Relaxed structures: HfPt2SSe5

In HfPt2SSe5, every Hf atom was replaced by Zr or Nb. Each began in the structure of HfPt2SSe5, and the atoms and the lattice relaxed within its symmetry.

HfPt2SSe5 (P3m1), relaxed in r2SCAN+D3(BJ) (VASP):
{"group": "P3m1", "cell": {"a": 3.694, "c": 16.836}, "sites": [["Hf", "1a", 0, 0, 0.9953], ["Pt", "1a", 0, 0, 0.3446], ["Pt", "1a", 0, 0, 0.6623], ["S", "1b", "1/3", "2/3", 0.7322], ["Se", "1b", "1/3", "2/3", 0.0892], ["Se", "1b", "1/3", "2/3", 0.4224], ["Se", "1c", "2/3", "1/3", 0.2662], ["Se", "1c", "2/3", "1/3", 0.5858], ["Se", "1c", "2/3", "1/3", 0.902]]}

ZrPt2SSe5 (P3m1), relaxed in r2SCAN+D3(BJ) (VASP):
{"group": "P3m1", "cell": {"a": 3.707, "c": 16.692}, "sites": [["Pt", "1a", 0, 0, 0.3449], ["Pt", "1a", 0, 0, 0.6617], ["S", "1b", "1/3", "2/3", 0.7319], ["Se", "1b", "1/3", "2/3", 0.0919], ["Se", "1b", "1/3", "2/3", 0.423], ["Se", "1c", "2/3", "1/3", 0.2662], ["Se", "1c", "2/3", "1/3", 0.585], ["Se", "1c", "2/3", "1/3", 0.8997], ["Zr", "1a", 0, 0, 0.9955]]}

NbPt2SSe5 (P3m1), relaxed in r2SCAN+D3(BJ) (VASP):
{"group": "P3m1", "cell": {"a": 3.616, "c": 17.031}, "sites": [["Nb", "1a", 0, 0, 0.9951], ["Pt", "1a", 0, 0, 0.339], ["Pt", "1a", 0, 0, 0.6684], ["S", "1b", "1/3", "2/3", 0.7395], ["Se", "1b", "1/3", "2/3", 0.0885], ["Se", "1b", "1/3", "2/3", 0.4187], ["Se", "1c", "2/3", "1/3", 0.259], ["Se", "1c", "2/3", "1/3", 0.5898], ["Se", "1c", "2/3", "1/3", 0.902]]}
